Relaxed structures: ZrTi3VN5

Films of ZrTi3VN5 with (110) faces were cut to different thicknesses. Each has the bulk's composition, and bare surfaces. The in-plane lattice was held at the bulk's, and all atoms relaxed.

The (110) surface of ZrTi3VN5 (I4mm), 4.3 Å film, spin-polarized, relaxed in PBE:
20
Lattice="10.9981 0.0001 0 -0.8472 4.233 0 0 0 15.1585" pbc="T T F"
N 8.377 1.677 6.45
N 1.789 2.559 6.427
N 4.232 0.847 6.505
Zr -0.37 2.127 6.454
N 5.889 3.38 6.48
N 0.005 0.001 6.572
Ti 6.298 1.261 6.622
Ti 3.795 2.961 6.608
Ti 7.92 3.786 6.642
V 2.245 0.449 6.702
Ti 8.343 1.67 8.516
V 1.821 2.566 8.456
Ti 5.875 3.377 8.536
Ti 4.219 0.844 8.551
N -0.419 2.117 8.587
Zr 0.053 0.011 8.704
N 2.213 0.443 8.731
N 6.313 1.264 8.679
N 3.808 2.963 8.653
N 7.954 3.793 8.709

The (110) surface of ZrTi3VN5 (I4mm), 6.5 Å film, spin-polarized, relaxed in PBE:
30
Lattice="10.9981 0.0001 0 -0.8472 4.233 0 0 0 17.3169" pbc="T T F"
N 0.006 0.001 6.344
N 4.235 0.848 6.497
N 8.358 1.673 6.455
Zr -0.363 2.129 6.493
N 1.797 2.561 6.467
N 5.886 3.379 6.469
Ti 6.297 1.26 6.671
Ti 3.795 2.961 6.69
Ti 7.903 3.783 6.661
V 2.272 0.455 6.758
Zr 0.003 0.001 8.658
N 2.202 0.441 8.658
Ti 4.235 0.848 8.658
N 6.309 1.263 8.658
Ti 8.407 1.683 8.658
N -0.421 2.117 8.658
V 1.713 2.544 8.658
N 3.808 2.963 8.658
Ti 5.932 3.389 8.658
N 7.979 3.798 8.658
V 2.272 0.455 10.559
Ti 6.297 1.26 10.646
Ti 3.795 2.961 10.626
Ti 7.903 3.783 10.656
N 4.235 0.848 10.82
Zr -0.363 2.129 10.824
N 5.886 3.379 10.848
N 8.358 1.673 10.862
N 1.797 2.561 10.85
N 0.006 0.001 10.973
